Relaxed structures: NbMoCu2Al4

In NbMoCu2Al4, every Mo atom was replaced by Ta or W. Each began in the structure of NbMoCu2Al4, and the atoms and the lattice relaxed within its symmetry.

NbMoCu2Al4 (C2), relaxed in PBEsol (our DFT code):
{"group": "C2", "cell": {"a": 5.183, "b": 15.553, "c": 8.591, "beta": 90.01}, "sites": [["Al", "2a", 0, 0.1693, 0], ["Al", "2a", 0, 0.5005, 0], ["Al", "2a", 0, 0.83, 0], ["Al", "2b", 0, 0.0031, 0.5], ["Al", "2b", 0, 0.33, 0.5], ["Al", "2b", 0, 0.6673, 0.5], ["Al", "4c", 0.2432, 0.4148, 0.2481], ["Al", "4c", 0.2449, 0.2485, 0.7518], ["Al", "4c", 0.2498, 0.0867, 0.2499], ["Cu", "4c", 0.2453, 0.7503, 0.7517], ["Cu", "4c", 0.246, 0.9166, 0.2481], ["Cu", "4c", 0.2498, 0.583, 0.2502], ["Mo", "2a", 0, 0.335, 0], ["Mo", "2a", 0, 0.6652, 0], ["Mo", "2b", 0, 0.1665, 0.5], ["Nb", "2a", 0, 0.9997, 0], ["Nb", "2b", 0, 0.4982, 0.5], ["Nb", "2b", 0, 0.8356, 0.5]]}

NbMoCu2Al4 (C2), relaxed in BEEF-vdW (VASP):
{"group": "C2", "cell": {"a": 5.238, "b": 15.719, "c": 8.729, "beta": 90.01}, "sites": [["Al", "2a", 0, 0.1693, 0], ["Al", "2a", 0, 0.5004, 0], ["Al", "2a", 0, 0.8302, 0], ["Al", "2b", 0, 0.003, 0.5], ["Al", "2b", 0, 0.3301, 0.5], ["Al", "2b", 0, 0.6671, 0.5], ["Al", "4c", 0.2431, 0.4148, 0.2481], ["Al", "4c", 0.2451, 0.2487, 0.7518], ["Al", "4c", 0.2499, 0.0864, 0.25], ["Cu", "4c", 0.2452, 0.7503, 0.7516], ["Cu", "4c", 0.2457, 0.9168, 0.2483], ["Cu", "4c", 0.2498, 0.5828, 0.2505], ["Mo", "2a", 0, 0.335, 0], ["Mo", "2a", 0, 0.6652, 0], ["Mo", "2b", 0, 0.1666, 0.5], ["Nb", "2a", 0, 0.9998, 0], ["Nb", "2b", 0, 0.4982, 0.5], ["Nb", "2b", 0, 0.8355, 0.5]]}

NbMoCu2Al4 (C2), relaxed in HSE06 (our DFT code):
{"group": "C2", "cell": {"a": 5.165, "b": 15.494, "c": 8.809, "beta": 90.0}, "sites": [["Al", "2a", 0, 0.1697, 0], ["Al", "2a", 0, 0.5002, 0], ["Al", "2a", 0, 0.8301, 0], ["Al", "2b", 0, 0.0035, 0.5], ["Al", "2b", 0, 0.33, 0.5], ["Al", "2b", 0, 0.6669, 0.5], ["Al", "4c", 0.2393, 0.4146, 0.2476], ["Al", "4c", 0.2429, 0.2489, 0.7527], ["Al", "4c", 0.2495, 0.5863, 0.7491], ["Cu", "4c", 0.242, 0.9168, 0.2471], ["Cu", "4c", 0.2425, 0.7501, 0.7534], ["Cu", "4c", 0.2499, 0.0829, 0.748], ["Mo", "2a", 0, 0.3353, 0], ["Mo", "2a", 0, 0.6646, 0], ["Mo", "2b", 0, 0.1671, 0.5], ["Nb", "2a", 0, 0.0003, 0], ["Nb", "2b", 0, 0.4976, 0.5], ["Nb", "2b", 0, 0.8356, 0.5]]}

NbTaCu2Al4 (C2), relaxed in PBEsol (our DFT code):
{"group": "C2", "cell": {"a": 5.284, "b": 15.862, "c": 8.517, "beta": 90.0}, "sites": [["Al", "2a", 0, 0.1662, 0], ["Al", "2a", 0, 0.4999, 0], ["Al", "2a", 0, 0.8339, 0], ["Al", "2b", 0, 0.0005, 0.5], ["Al", "2b", 0, 0.3333, 0.5], ["Al", "2b", 0, 0.6662, 0.5], ["Al", "4c", 0.2494, 0.0832, 0.25], ["Al", "4c", 0.2495, 0.2499, 0.75], ["Al", "4c", 0.25, 0.9169, 0.7498], ["Cu", "4c", 0.2481, 0.584, 0.2482], ["Cu", "4c", 0.2482, 0.7506, 0.7517], ["Cu", "4c", 0.25, 0.9155, 0.25], ["Nb", "2a", 0, 0, 0], ["Nb", "2b", 0, 0.1668, 0.5], ["Nb", "2b", 0, 0.4999, 0.5], ["Ta", "2a", 0, 0.3333, 0], ["Ta", "2a", 0, 0.6668, 0], ["Ta", "2b", 0, 0.8333, 0.5]]}

NbTaCu2Al4 (C2), relaxed in BEEF-vdW (VASP):
{"group": "C2", "cell": {"a": 5.333, "b": 16.005, "c": 8.672, "beta": 90.0}, "sites": [["Al", "2a", 0, 0.166, 0], ["Al", "2a", 0, 0.5001, 0], ["Al", "2a", 0, 0.8338, 0], ["Al", "2b", 0, 0.3339, 0.5], ["Al", "2b", 0, 0.6668, 0.5], ["Al", "2b", 0, 0.9994, 0.5], ["Al", "4c", 0.2496, 0.9167, 0.7501], ["Al", "4c", 0.2497, 0.7501, 0.25], ["Al", "4c", 0.25, 0.0832, 0.2502], ["Cu", "4c", 0.2483, 0.4161, 0.7515], ["Cu", "4c", 0.2484, 0.2495, 0.2486], ["Cu", "4c", 0.25, 0.0844, 0.7501], ["Nb", "2a", 0, 0, 0], ["Nb", "2b", 0, 0.5002, 0.5], ["Nb", "2b", 0, 0.8332, 0.5], ["Ta", "2a", 0, 0.3331, 0], ["Ta", "2a", 0, 0.6668, 0], ["Ta", "2b", 0, 0.1667, 0.5]]}

NbTaCu2Al4 (C2), relaxed in HSE06 (our DFT code):
{"group": "C2", "cell": {"a": 5.265, "b": 15.782, "c": 8.789, "beta": 90.0}, "sites": [["Al", "2a", 0, 0.1657, 0], ["Al", "2a", 0, 0.5, 0], ["Al", "2a", 0, 0.8341, 0], ["Al", "2b", 0, 0.3342, 0.5], ["Al", "2b", 0, 0.6667, 0.5], ["Al", "2b", 0, 0.9992, 0.5], ["Al", "4c", 0.2494, 0.9168, 0.75], ["Al", "4c", 0.2495, 0.7501, 0.25], ["Al", "4c", 0.25, 0.083, 0.2503], ["Cu", "4c", 0.2483, 0.4161, 0.7511], ["Cu", "4c", 0.2484, 0.2495, 0.249], ["Cu", "4c", 0.25, 0.0844, 0.75], ["Nb", "2a", 0, 0, 0], ["Nb", "2b", 0, 0.5004, 0.5], ["Nb", "2b", 0, 0.833, 0.5], ["Ta", "2a", 0, 0.3329, 0], ["Ta", "2a", 0, 0.667, 0], ["Ta", "2b", 0, 0.1667, 0.5]]}

NbWCu2Al4 (C2), relaxed in PBEsol (our DFT code):
{"group": "C2", "cell": {"a": 5.19, "b": 15.584, "c": 8.568, "beta": 90.0}, "sites": [["Al", "2a", 0, 0.1687, 0], ["Al", "2a", 0, 0.5004, 0], ["Al", "2a", 0, 0.8306, 0], ["Al", "2b", 0, 0.0021, 0.5], ["Al", "2b", 0, 0.3309, 0.5], ["Al", "2b", 0, 0.6673, 0.5], ["Al", "4c", 0.2443, 0.415, 0.2484], ["Al", "4c", 0.2453, 0.2488, 0.7518], ["Al", "4c", 0.2497, 0.0862, 0.2502], ["Cu", "4c", 0.2471, 0.7497, 0.7529], ["Cu", "4c", 0.2476, 0.916, 0.2477], ["Cu", "4c", 0.2497, 0.5842, 0.2499], ["Nb", "2a", 0, 0.9997, 0], ["Nb", "2b", 0, 0.4986, 0.5], ["Nb", "2b", 0, 0.8352, 0.5], ["W", "2a", 0, 0.3351, 0], ["W", "2a", 0, 0.6649, 0], ["W", "2b", 0, 0.1665, 0.5]]}

NbWCu2Al4 (C2), relaxed in BEEF-vdW (VASP):
{"group": "C2", "cell": {"a": 5.243, "b": 15.74, "c": 8.705, "beta": 90.0}, "sites": [["Al", "2a", 0, 0.1687, 0], ["Al", "2a", 0, 0.5003, 0], ["Al", "2a", 0, 0.8307, 0], ["Al", "2b", 0, 0.0021, 0.5], ["Al", "2b", 0, 0.331, 0.5], ["Al", "2b", 0, 0.6673, 0.5], ["Al", "4c", 0.2438, 0.415, 0.2483], ["Al", "4c", 0.245, 0.2488, 0.752], ["Al", "4c", 0.2498, 0.0862, 0.2503], ["Cu", "4c", 0.2466, 0.7498, 0.7526], ["Cu", "4c", 0.247, 0.9161, 0.248], ["Cu", "4c", 0.2498, 0.584, 0.2501], ["Nb", "2a", 0, 0.9997, 0], ["Nb", "2b", 0, 0.4985, 0.5], ["Nb", "2b", 0, 0.8352, 0.5], ["W", "2a", 0, 0.3351, 0], ["W", "2a", 0, 0.6649, 0], ["W", "2b", 0, 0.1666, 0.5]]}

NbWCu2Al4 (C2), relaxed in HSE06 (our DFT code):
{"group": "C2", "cell": {"a": 5.172, "b": 15.518, "c": 8.794, "beta": 90.0}, "sites": [["Al", "2a", 0, 0.1688, 0], ["Al", "2a", 0, 0.5001, 0], ["Al", "2a", 0, 0.831, 0], ["Al", "2b", 0, 0.0022, 0.5], ["Al", "2b", 0, 0.3311, 0.5], ["Al", "2b", 0, 0.6669, 0.5], ["Al", "4c", 0.2409, 0.4149, 0.248], ["Al", "4c", 0.2432, 0.2491, 0.7525], ["Al", "4c", 0.2497, 0.5859, 0.7489], ["Cu", "4c", 0.2438, 0.9162, 0.2469], ["Cu", "4c", 0.244, 0.7496, 0.7542], ["Cu", "4c", 0.25, 0.5841, 0.2515], ["Nb", "2a", 0, 0.0004, 0], ["Nb", "2b", 0, 0.4981, 0.5], ["Nb", "2b", 0, 0.835, 0.5], ["W", "2a", 0, 0.3352, 0], ["W", "2a", 0, 0.6646, 0], ["W", "2b", 0, 0.1669, 0.5]]}
